Relaxed structures: TiW

Films of TiW with (001) faces were cut to different thicknesses. Each has the bulk's composition, and bare surfaces. Indices refer to the conventional cell of the ordered crystal (P21/m). On the cubic axes of the simpler crystal in which Ti and W aren't told apart, (001) is of the type {211}. The in-plane lattice was held at the bulk's, and all atoms relaxed.

The (001) surface of TiW (P21/m), 5.1 Å film, relaxed in PBEsol:
4
Lattice="2.7457 0 0 0 4.4625 0 0 0 16.8608" pbc="T T F"
Ti 0.773 3.347 6.636
W 1.936 1.116 7.819
W 0.005 3.347 9.041
Ti 1.168 1.116 10.225

The (001) surface of TiW (P21/m), 5.1 Å film, relaxed in r2SCAN:
4
Lattice="2.7675 0 0 0 4.4885 0 0 0 16.8608" pbc="T T F"
Ti 0.756 3.366 6.627
W 1.956 1.122 7.811
W 0.001 3.366 9.05
Ti 1.201 1.122 10.234

The (001) surface of TiW (P21/m), 10.3 Å film, relaxed in PBEsol:
8
Lattice="2.7457 0 0 0 4.4625 0 0 0 21.9979" pbc="T T F"
Ti 0.813 3.347 6.648
W 1.945 1.116 7.831
W 0.013 3.347 9.047
Ti 0.932 1.116 10.396
Ti 1.979 3.347 11.602
W 0.152 1.116 12.951
W 0.966 3.347 14.167
Ti 2.098 1.116 15.35

The (001) surface of TiW (P21/m), 10.3 Å film, relaxed in r2SCAN:
8
Lattice="2.7675 0 0 0 4.4885 0 0 0 21.9979" pbc="T T F"
Ti 0.807 3.366 6.612
W 1.976 1.122 7.798
W 0.012 3.366 9.025
Ti 0.932 1.122 10.39
Ti 2.003 3.366 11.608
W 0.155 1.122 12.972
W 0.959 3.366 14.2
Ti 2.128 1.122 15.386

The (001) surface of TiW (P21/m), 15.4 Å film, relaxed in PBEsol:
12
Lattice="2.7457 0 0 0 4.4625 0 0 0 27.135" pbc="T T F"
Ti 0.809 3.347 6.649
W 1.942 1.116 7.843
W 0.014 3.347 9.054
Ti 0.934 1.116 10.387
Ti 1.975 3.347 11.628
W 0.153 1.116 12.954
W 0.983 3.347 14.181
Ti 1.907 1.116 15.507
Ti 0.202 3.347 16.748
W 1.123 1.116 18.081
W 1.94 3.347 19.292
Ti 0.327 1.116 20.486

The (001) surface of TiW (P21/m), 15.4 Å film, relaxed in r2SCAN:
12
Lattice="2.7675 0 0 0 4.4885 0 0 0 27.135" pbc="T T F"
Ti 0.788 3.366 6.588
W 1.965 1.122 7.782
W 0.004 3.366 9.009
Ti 0.933 1.122 10.352
Ti 1.998 3.366 11.611
W 0.162 1.122 12.954
W 0.983 3.366 14.181
Ti 1.914 1.122 15.524
Ti 0.212 3.366 16.783
W 1.141 1.122 18.126
W 1.948 3.366 19.353
Ti 0.358 1.122 20.547

The (001) surface of TiW (P21/m), 20.5 Å film, relaxed in PBEsol:
16
Lattice="2.7457 0 0 0 4.4625 0 0 0 32.272" pbc="T T F"
Ti 0.785 3.347 6.647
W 1.922 1.116 7.838
W 2.74 3.347 9.051
Ti 0.917 1.116 10.383
Ti 1.962 3.347 11.622
W 0.145 1.116 12.956
W 0.978 3.347 14.186
Ti 1.913 1.116 15.492
Ti 0.193 3.347 16.78
W 1.129 1.116 18.087
W 1.962 3.347 19.316
Ti 0.144 1.116 20.65
Ti 1.19 3.347 21.889
W 2.113 1.116 23.221
W 0.185 3.347 24.434
Ti 1.321 1.116 25.625

The (001) surface of TiW (P21/m), 20.5 Å film, relaxed in r2SCAN:
16
Lattice="2.7675 0 0 0 4.4885 0 0 0 32.272" pbc="T T F"
Ti 0.778 3.366 6.557
W 1.953 1.122 7.75
W 2.76 3.366 8.978
Ti 0.921 1.122 10.323
Ti 1.99 3.366 11.578
W 0.154 1.122 12.929
W 0.977 3.366 14.161
Ti 1.924 1.122 15.482
Ti 0.199 3.366 16.79
W 1.146 1.122 18.111
W 1.97 3.366 19.343
Ti 0.134 1.122 20.695
Ti 1.202 3.366 21.949
W 2.131 1.122 23.294
W 0.17 3.366 24.522
Ti 1.345 1.122 25.715
